Relaxed structures: MgZn2SSe2

In MgZn2SSe2, every Mg atom was replaced by Cd or Hg. Each began in the structure of MgZn2SSe2, and the atoms and the lattice relaxed within its symmetry.

MgZn2SSe2 (I-4m2), relaxed in optB88-vdW (SIESTA):
{"group": "I-4m2", "cell": {"a": 4.036, "c": 17.03}, "sites": [["Mg", "2a", 0, 0, 0], ["S", "2d", 0, 0.5, 0.75], ["Se", "4f", 0, 0.5, 0.0923], ["Zn", "4e", 0, 0, 0.324]]}

CdZn2SSe2 (I-4m2), relaxed in optB88-vdW (SIESTA):
{"group": "I-4m2", "cell": {"a": 4.046, "c": 17.386}, "sites": [["Cd", "2a", 0, 0, 0], ["S", "2d", 0, 0.5, 0.75], ["Se", "4f", 0, 0.5, 0.0972], ["Zn", "4e", 0, 0, 0.3219]]}

HgZn2SSe2 (I-4m2), relaxed in optB88-vdW (SIESTA):
{"group": "I-4m2", "cell": {"a": 4.014, "c": 17.71}, "sites": [["Hg", "2a", 0, 0, 0], ["S", "2d", 0, 0.5, 0.75], ["Se", "4f", 0, 0.5, 0.0984], ["Zn", "4e", 0, 0, 0.3211]]}

CdZn2SSe2 (I-4m2), held on the lattice of MgZn2SSe2, relaxed in PBEsol (VASP):
{"group": "I-4m2", "cell": {"a": 3.973, "c": 17.064}, "sites": [["Cd", "2a", 0, 0, 0], ["S", "2d", 0, 0.5, 0.75], ["Se", "4f", 0, 0.5, 0.0971], ["Zn", "4e", 0, 0, 0.3223]]}

CdZn2SSe2 (I-4m2), held on the lattice of MgZn2SSe2, relaxed in optB88-vdW (SIESTA):
{"group": "I-4m2", "cell": {"a": 4.036, "c": 17.029}, "sites": [["Cd", "2a", 0, 0, 0], ["S", "2d", 0, 0.5, 0.75], ["Se", "4f", 0, 0.5, 0.0974], ["Zn", "4e", 0, 0, 0.3218]]}
